FeSe2I (C2/m)

This crystal was derived from FeO2I (R-3m) by replacing O by Se.

VASP relaxed the cell in PBEsol, with PBE PAW potentials (Fe, Se, I), a 520 eV cutoff, Gaussian smearing of 0.1 eV. That geometry also served for r2SCAN (VASP).

Computing times, on virtual CPUs of a shared AMD EPYC server
Method | k-points | One run
PBEsol (VASP) | 9×5×9 | 3.8 min on 12 CPUs
r2SCAN (VASP) | 9×5×9 | 16 min on 12 CPUs
One run is the wall time to compute the 8-atom cell from scratch, at fixed geometry with those k-points, plus any analysis of its bands, orbitals and charges, which differs between methods.

The cell's proportions changed by 28% as it relaxed. A machine-learned potential finds that this structure, once disturbed, distorts and gains at least 94 meV per atom. The formation energy's elemental references include the I2 molecule. The density of states is a broadened average over interpolated bands, and can be 20% or more from the value at the Fermi level itself. Bulk FeSe2I was computed with one antiparallel order, which can lower its symmetry. At its relaxed geometry under PBEsol, the parallel order ends within 15 meV per magnetic atom, so the true order is left open.

data_FeSe2I
_symmetry_space_group_name_H-M 'C2/m'
_symmetry_Int_Tables_number 12
_cell_length_a 6.27
_cell_length_b 3.651
_cell_length_c 8.195
_cell_angle_alpha 90
_cell_angle_beta 106.94
_cell_angle_gamma 90
loop_
_atom_site_label
_atom_site_fract_x
_atom_site_fract_y
_atom_site_fract_z
Se1 0.3892 0 0.1445
Fe1 0 0 0
I1 0 0.5 0.5

Property | PBEsol | r2SCAN
Formation energy (eV/atom) | −0.201 | n/a
Volume per atom (Å³) | 22.43 | n/a
Density of states within 0.4 eV of E_F (states/eV per atom) | 0.91 | 0.61

It has no band gap in PBEsol, and the states at the Fermi level are mainly Fe d. PBEsol+DMFT in the program w2dynamics has no result, as its moments came out too far above those with which the cell was relaxed.